Sc4Si3GeO14 (Pm)

Sc4Si3GeO14 was derived from Y2Si2O7 (P21/m) by replacing 25% of the Si by Ge in an ordered pattern, then replacing Y by Sc.

We optimised the atoms and lattice with plane-wave r2SCAN in our DFT code, keeping the symmetry. We then ran the hybrid HSE06 (our DFT code) on the result. For comparison we relaxed it with PBEsol (our DFT code).

Computing times, on virtual CPUs of a shared AMD EPYC server
Method | k-points | One run
r2SCAN (our DFT code) | 4×3×3 | 56 s on 1 CPU
PBEsol (our DFT code) | 4×3×3 | 40 s on 1 CPU
r2SCAN+rVV10 (our DFT code) | 4×3×3 | 2.2 min on 2 CPUs
HSE06 (our DFT code) | 2×2×2 | 46 s on 1 CPU
DD-r2SCANH (VASP) | 2×2×2 | not given
One run is the wall time to compute the 22-atom cell from scratch, at fixed geometry with those k-points, plus any analysis of its bands, orbitals and charges, which differs between methods. One run of DD-r2SCANH (VASP) leaves out the run for its permittivity.

The crystal is monoclinic, Pm (No. 6), with a = 4.954 Å, b = 7.604 Å, c = 7.089 Å, β = 109.9°. Its sites are O 1a (0.237, 0, 0.818), 1b (0.764, 1/2, 0.177), 1a (0.202, 0, 0.295), 1b (0.769, 1/2, 0.696), 1a (0.678, 0, 0.674), 1b (0.337, 1/2, 0.335), 2c (0.245, 0.326, 0.026), 2c (0.752, 0.175, 0.978), 2c (0.748, 0.195, 0.401), 2c (0.263, 0.321, 0.606); Ge 1a (0.570, 0, 0.406); Si 1b (0.426, 1/2, 0.585), 1a (0.581, 0, 0.876), 1b (0.422, 1/2, 0.126); Sc 2c (0.986, 0.240, 0.751), 2c (0.014, 0.264, 0.245).

Property | r2SCAN | HSE06 | PBEsol
Band gap (eV) | 5.15 | 6.47 | 4.47
Formation energy (eV/atom) | −3.207 | n/a | −3.016
Volume per atom (Å³) | 11.41 | n/a | 11.33
Mean static permittivity | 13.3 | n/a | 14.2

In r2SCAN the valence edge is mainly O p.

At 0 K, r2SCAN finds no imaginary vibration at the zone centre, though the machine-learned potential MACE-MPA-0 finds a vibration that is very soft or unstable.